Relaxed structures: Lu5Rh3

One point defect at a time was put into Lu5Rh3: Lu vacancy (8-fold site); Rh-on-Lu antisite (8-fold site); Lu vacancy (3-fold site). The perfect cell has 32 atoms. Its lattice was held, and the atoms relaxed.

Lu5Rh3 (P63/mcm), relaxed in r2SCAN:
{"group": "P6_3/mcm", "cell": {"a": 8.054, "c": 6.094}, "sites": [["Lu", "4d", "1/3", "2/3", 0], ["Lu", "6g", 0, 0.2476, 0.25], ["Rh", "6g", 0, 0.4021, 0.75]]}

Lu5Rh3 (P63/mcm), relaxed in PBEsol:
{"group": "P6_3/mcm", "cell": {"a": 8.008, "c": 5.999}, "sites": [["Lu", "4d", "1/3", "2/3", 0], ["Lu", "6g", 0, 0.2486, 0.25], ["Rh", "6g", 0, 0.4, 0.75]]}

A neutral Lu vacancy (8-fold site) in Lu5Rh3 (P63/mcm), 32-atom cell, relaxed in r2SCAN:
{"group": "P312", "cell": {"a": 8.054, "c": 12.188}, "sites": [["Lu", "1d", "1/3", "2/3", 0.5], ["Lu", "1e", "2/3", "1/3", 0], ["Lu", "1f", "2/3", "1/3", 0.5], ["Lu", "2h", "1/3", "2/3", 0.2287], ["Lu", "2i", "2/3", "1/3", 0.2498], ["Lu", "6l", 0.004, 0.2614, 0.116], ["Lu", "6l", 0.2541, 0.0004, 0.6302], ["Rh", "6l", 0.0065, 0.4033, 0.3695], ["Rh", "6l", 0.3944, 0.0129, 0.87]]}

A neutral Lu vacancy (8-fold site) in Lu5Rh3 (P63/mcm), 32-atom cell, relaxed in PBEsol:
{"group": "P312", "cell": {"a": 8.008, "c": 11.998}, "sites": [["Lu", "1d", "1/3", "2/3", 0.5], ["Lu", "1e", "2/3", "1/3", 0], ["Lu", "1f", "2/3", "1/3", 0.5], ["Lu", "2h", "1/3", "2/3", 0.2275], ["Lu", "2i", "2/3", "1/3", 0.2496], ["Lu", "6l", 0.0035, 0.2592, 0.1172], ["Lu", "6l", 0.2534, 0.0003, 0.63], ["Rh", "6l", 0.006, 0.4027, 0.3697], ["Rh", "6l", 0.3958, 0.0114, 0.8727]]}

A neutral Rh-on-Lu antisite (8-fold site) in Lu5Rh3 (P63/mcm), 32-atom cell, relaxed in r2SCAN:
{"group": "P312", "cell": {"a": 8.054, "c": 12.188}, "sites": [["Lu", "1d", "1/3", "2/3", 0.5], ["Lu", "1e", "2/3", "1/3", 0], ["Lu", "1f", "2/3", "1/3", 0.5], ["Lu", "2h", "1/3", "2/3", 0.228], ["Lu", "2i", "2/3", "1/3", 0.2481], ["Lu", "6l", 0.0083, 0.2667, 0.1154], ["Lu", "6l", 0.2554, 0.0011, 0.6308], ["Rh", "1c", "1/3", "2/3", 0], ["Rh", "6l", 0.0052, 0.4014, 0.3704], ["Rh", "6l", 0.3943, 0.0112, 0.877]]}

A neutral Rh-on-Lu antisite (8-fold site) in Lu5Rh3 (P63/mcm), 32-atom cell, relaxed in PBEsol:
{"group": "P312", "cell": {"a": 8.008, "c": 11.998}, "sites": [["Lu", "1d", "1/3", "2/3", 0.5], ["Lu", "1e", "2/3", "1/3", 0], ["Lu", "1f", "2/3", "1/3", 0.5], ["Lu", "2h", "1/3", "2/3", 0.2288], ["Lu", "2i", "2/3", "1/3", 0.2482], ["Lu", "6l", 0.0073, 0.2643, 0.1168], ["Lu", "6l", 0.2548, 0.001, 0.6303], ["Rh", "1c", "1/3", "2/3", 0], ["Rh", "6l", 0.0043, 0.4006, 0.3708], ["Rh", "6l", 0.3958, 0.0095, 0.8784]]}

A neutral Lu vacancy (3-fold site) in Lu5Rh3 (P63/mcm), 32-atom cell, relaxed in r2SCAN:
{"group": "Amm2", "cell": {"a": 12.188, "b": 13.951, "c": 8.054}, "sites": [["Lu", "2a", 0, 0, 0.2538], ["Lu", "4c", 0.243, 0, 0.7488], ["Lu", "4d", 0, 0.1234, 0.875], ["Lu", "4e", 0.5, 0.1322, 0.8815], ["Lu", "8f", 0.126, 0.1728, 0.5055], ["Lu", "8f", 0.2471, 0.1282, 0.1249], ["Lu", "8f", 0.3771, 0.1496, 0.4866], ["Rh", "2a", 0, 0, 0.6042], ["Rh", "2b", 0.5, 0, 0.636], ["Rh", "4c", 0.22, 0, 0.3982], ["Rh", "4d", 0, 0.1992, 0.198], ["Rh", "4e", 0.5, 0.2127, 0.1921], ["Rh", "8f", 0.2654, 0.1993, 0.8005]]}

A neutral Lu vacancy (3-fold site) in Lu5Rh3 (P63/mcm), 32-atom cell, relaxed in PBEsol:
{"group": "Amm2", "cell": {"a": 11.998, "b": 13.87, "c": 8.008}, "sites": [["Lu", "2a", 0, 0, 0.2534], ["Lu", "4c", 0.2441, 0, 0.7483], ["Lu", "4d", 0, 0.1238, 0.8738], ["Lu", "4e", 0.5, 0.1314, 0.8815], ["Lu", "8f", 0.1259, 0.1729, 0.5047], ["Lu", "8f", 0.2484, 0.1279, 0.1253], ["Lu", "8f", 0.377, 0.1508, 0.4875], ["Rh", "2a", 0, 0, 0.6039], ["Rh", "2b", 0.5, 0, 0.6338], ["Rh", "4c", 0.2206, 0, 0.3982], ["Rh", "4d", 0, 0.1985, 0.1975], ["Rh", "4e", 0.5, 0.2116, 0.1935], ["Rh", "8f", 0.2643, 0.1989, 0.8011]]}
